Relaxed structures: Au3Ag5

A uniaxial stress strained Au3Ag5 along [100]. Positive strain is tensile. Indices refer to the conventional cell of the ordered crystal (Pm). On the hexagonal axes of the simpler crystal in which Ag and Au aren't told apart, [100] is of the type <10-11>. The atoms and the rest of the lattice relaxed, so that the only stress is the imposed one.

Au3Ag5 (Pm), -2% uniaxial strain along [100], relaxed in PBEsol (VASP):
{"group": "Pm", "cell": {"a": 6.718, "b": 2.882, "c": 6.914, "beta": 92.65}, "sites": [["Ag", "1a", 0.4601, 0, 0.7915], ["Ag", "1a", 0.5419, 0, 0.2091], ["Ag", "1a", 0.9583, 0, 0.2904], ["Ag", "1b", 0.7089, 0.5, 0.5403], ["Ag", "1b", 0.79, 0.5, 0.9594], ["Au", "1a", 0.0383, 0, 0.7085], ["Au", "1b", 0.2095, 0.5, 0.0412], ["Au", "1b", 0.2929, 0.5, 0.4595]]}

Au3Ag5 (Pm), -1% uniaxial strain along [100], relaxed in PBEsol (VASP):
{"group": "Pm", "cell": {"a": 6.787, "b": 2.865, "c": 6.897, "beta": 92.92}, "sites": [["Ag", "1a", 0.4591, 0, 0.7926], ["Ag", "1a", 0.5431, 0, 0.2079], ["Ag", "1a", 0.9572, 0, 0.2915], ["Ag", "1b", 0.7078, 0.5, 0.5415], ["Ag", "1b", 0.791, 0.5, 0.9583], ["Au", "1a", 0.0392, 0, 0.7073], ["Au", "1b", 0.2083, 0.5, 0.0424], ["Au", "1b", 0.2943, 0.5, 0.4584]]}

Au3Ag5 (Pm), +1% uniaxial strain along [100], relaxed in PBEsol (VASP):
{"group": "Pm", "cell": {"a": 6.846, "b": 2.84, "c": 6.924, "beta": 93.13}, "sites": [["Ag", "1a", 0.2067, 0, 0.5442], ["Ag", "1a", 0.2925, 0, 0.956], ["Ag", "1a", 0.7938, 0, 0.4581], ["Ag", "1b", 0.5425, 0.5, 0.7068], ["Ag", "1b", 0.9573, 0.5, 0.7919], ["Au", "1a", 0.7061, 0, 0.0401], ["Au", "1b", 0.0436, 0.5, 0.2071], ["Au", "1b", 0.4574, 0.5, 0.2957]]}

Au3Ag5 (Pm), +2% uniaxial strain along [100], relaxed in PBEsol (VASP):
{"group": "Pm", "cell": {"a": 6.819, "b": 2.831, "c": 6.992, "beta": 93.17}, "sites": [["Ag", "1a", 0.2065, 0, 0.5444], ["Ag", "1a", 0.2927, 0, 0.9558], ["Ag", "1a", 0.794, 0, 0.458], ["Ag", "1b", 0.5427, 0.5, 0.7067], ["Ag", "1b", 0.9571, 0.5, 0.792], ["Au", "1a", 0.7059, 0, 0.0402], ["Au", "1b", 0.0438, 0.5, 0.2069], ["Au", "1b", 0.4573, 0.5, 0.2961]]}

Au3Ag5 (Pm), +2% uniaxial strain along [100], other dimensions held, relaxed in PBEsol (VASP):
{"group": "Pm", "cell": {"a": 6.874, "b": 2.852, "c": 6.992, "beta": 93.13}, "sites": [["Ag", "1a", 0.2066, 0, 0.544], ["Ag", "1a", 0.2927, 0, 0.9562], ["Ag", "1a", 0.7939, 0, 0.4576], ["Ag", "1b", 0.5427, 0.5, 0.7069], ["Ag", "1b", 0.9571, 0.5, 0.7921], ["Au", "1a", 0.706, 0, 0.0404], ["Au", "1b", 0.0437, 0.5, 0.2067], ["Au", "1b", 0.4573, 0.5, 0.296]]}
